Computed properties of Pb8SeSTe6 (P-1)

This crystal was derived from Pb4STe3 (C2/m; itself made from PbTe by substitution) by replacing 50% of the S by Se in an ordered pattern.

How was it computed?
We optimised the atoms and lattice with plane-wave r2SCAN in VASP, keeping the symmetry. For comparison we relaxed it with PBEsol (GPAW) and the machine-learned potential MACE-MPA-0.

Computing times, on virtual CPUs of a shared Intel Xeon server
Method | k-points | One run
r2SCAN (VASP) | 4×4×4 | not given
r2SCAN (GPAW) | 4×4×4 | 41 min on 8 CPUs
PBEsol (GPAW) | 4×4×4 | 6.7 min on 8 CPUs
mBJ (VASP) | 4×4×4 | not given
HSE06@PBE (GPAW) | 2×2×2 | 4.6 min on 6 CPUs
MACE-MPA-0 | n/a | under 1 s on 1 CPU
One run is the wall time to compute the 16-atom cell from scratch, at fixed geometry with those k-points, plus any analysis of its bands, orbitals and charges, which differs between methods.

Spin-orbit coupling is left out of the properties listed below, though the crystal holds Pb and Te. The formation energy's elemental references include the S8 molecule.

Where are the atoms?
data_Pb8SeSTe6
_symmetry_space_group_name_H-M 'P-1'
_symmetry_Int_Tables_number 2
_cell_length_a 7.863
_cell_length_b 9.07
_cell_length_c 9.07
_cell_angle_alpha 119.92
_cell_angle_beta 106.72
_cell_angle_gamma 90.07
loop_
_atom_site_label
_atom_site_fract_x
_atom_site_fract_y
_atom_site_fract_z
Se1 0 0.5 0
S1 0 0 0.5
Te1 0.4871 0.2471 0.4958
Te2 0.5187 0.2532 0.0054
Te3 0 0 0
Te4 0 0.5 0.5
Pb1 0.7563 0.1163 0.2599
Pb2 0.2484 0.3801 0.2421
Pb3 0.2319 0.8693 0.2556
Pb4 0.2339 0.3607 0.7479

What does the calculation predict?
Method | Band gap (eV) | Formation energy (eV/atom) | Volume per atom (Å³) | Bulk modulus (GPa)
r2SCAN | 0.98 | −0.538 | 33.05 | n/a
PBEsol | 0.47 | −0.396 | 31.51 | n/a
MACE-MPA-0 | n/a | −0.453 | 33.67 | 40

In r2SCAN the gap is direct in this ordered cell; the valence edge is mainly Te p and Pb s; the conduction edge is mainly Pb p and Te s. The tight-binding model GFN1-xTB disagrees on the bulk modulus, giving 97 GPa.

What is known of its stability?
The polar vibrations of monochalcogenides of Ge, Sn or Pb are sensitive to the pseudopotential, the basis and, with a narrow gap or none, the k-mesh. Under one functional, two programs can differ on them by tens of cm⁻¹, and even on whether the cell is stable, so a difference between methods needn't come from the functional. At 0 K, local-orbital LDA in the program CP2K finds no imaginary vibration at the zone centre.